Relaxed structures: InS

Sheets with different numbers of (0001) layers were taken from layered InS, stacked as in the bulk. Each sheet stands free in vacuum, and its atoms and in-plane lattice relaxed.

A sheet of InS (P63/mmc), 4 layers, relaxed in PBE+D3(BJ) (Quantum ESPRESSO):
16
Lattice="3.8822 0 0 -1.9411 3.3621 0 0 0 42.4431" pbc="T T F"
S 0 2.241 6.531
In 1.941 1.121 7.722
In 1.941 1.121 10.518
S 0 2.241 11.701
S 1.941 1.121 14.613
In 0 2.241 15.795
In 0 2.241 18.589
S 1.941 1.121 19.771
S 0 2.241 22.672
In 1.941 1.121 23.854
In 1.941 1.121 26.648
S 0 2.241 27.83
S 1.941 1.121 30.742
In 0 2.241 31.925
In 0 2.241 34.721
S 1.941 1.121 35.913
